Relaxed structures: La3Zn2Sn2

In La3Zn2Sn2, every Zn atom was replaced by Li or Cd. Each began in the structure of La3Zn2Sn2, and the atoms and the lattice relaxed within its symmetry.

La3Zn2Sn2 (Immm), relaxed in PBEsol (VASP):
{"group": "Immm", "cell": {"a": 4.428, "b": 4.501, "c": 19.25}, "sites": [["La", "2a", 0, 0, 0], ["La", "4j", 0, 0.5, 0.3157], ["Sn", "4j", 0, 0.5, 0.1404], ["Zn", "4i", 0, 0, 0.4382]]}

La3Li2Sn2 (Immm), relaxed in PBEsol (VASP):
{"group": "Immm", "cell": {"a": 4.493, "b": 4.68, "c": 18.838}, "sites": [["La", "2a", 0, 0, 0], ["La", "4j", 0, 0.5, 0.1871], ["Li", "4i", 0, 0, 0.4325], ["Sn", "4j", 0, 0.5, 0.361]]}

La3Cd2Sn2 (Immm), unstable to distortion according to a learned potential, relaxed in PBEsol (VASP):
{"group": "Immm", "cell": {"a": 4.441, "b": 4.594, "c": 20.288}, "sites": [["Cd", "4i", 0, 0, 0.434], ["La", "2a", 0, 0, 0], ["La", "4j", 0, 0.5, 0.1889], ["Sn", "4j", 0, 0.5, 0.3529]]}

La3Li2Sn2 (Immm), held on the lattice of La3Zn2Sn2, relaxed in r2SCAN (VASP):
{"group": "Immm", "cell": {"a": 4.474, "b": 4.628, "c": 19.38}, "sites": [["La", "2a", 0, 0, 0], ["La", "4j", 0, 0.5, 0.3148], ["Li", "4i", 0, 0, 0.433], ["Sn", "4j", 0, 0.5, 0.1412]]}

La3Li2Sn2 (Immm), held on the lattice of La3Zn2Sn2, relaxed in PBEsol (VASP):
{"group": "Immm", "cell": {"a": 4.428, "b": 4.502, "c": 19.25}, "sites": [["La", "2a", 0, 0, 0], ["La", "4j", 0, 0.5, 0.3108], ["Li", "4i", 0, 0, 0.4336], ["Sn", "4j", 0, 0.5, 0.139]]}
